Relaxed structures: Bi4Se3

One point defect at a time was put into Bi4Se3: Se vacancy (6-fold site); Bi-on-Se antisite (6-fold site); Bi vacancy (next to 6 Se). The perfect cell has 28 atoms. Its lattice was held, and the atoms relaxed.

A neutral Se vacancy (6-fold site) in Bi4Se3 (R-3m), 28-atom cell, relaxed in PBE+D3(BJ) (VASP):
{"group": "R-3m", "cell": {"a": 8.552, "c": 39.522}, "sites": [["Bi", "6c", 0, 0, 0.146], ["Bi", "6c", 0, 0, 0.2868], ["Bi", "18h", 0.0032, 0.5016, 0.1439], ["Bi", "18h", 0.0113, 0.5056, 0.7112], ["Se", "6c", 0, 0, 0.4146], ["Se", "9e", 0, 0.5, 0], ["Se", "18h", 0.0027, 0.5013, 0.5821]]}

A neutral Bi-on-Se antisite (6-fold site) in Bi4Se3 (R-3m), 28-atom cell, relaxed in PBE+D3(BJ) (VASP):
{"group": "R-3m", "cell": {"a": 8.552, "c": 39.522}, "sites": [["Bi", "3a", 0, 0, 0], ["Bi", "6c", 0, 0, 0.1439], ["Bi", "6c", 0, 0, 0.2871], ["Bi", "18h", 0.0006, 0.5003, 0.8557], ["Bi", "18h", 0.0046, 0.5023, 0.2855], ["Se", "6c", 0, 0, 0.4225], ["Se", "9e", 0, 0.5, 0], ["Se", "18h", 0.0032, 0.5016, 0.4189]]}
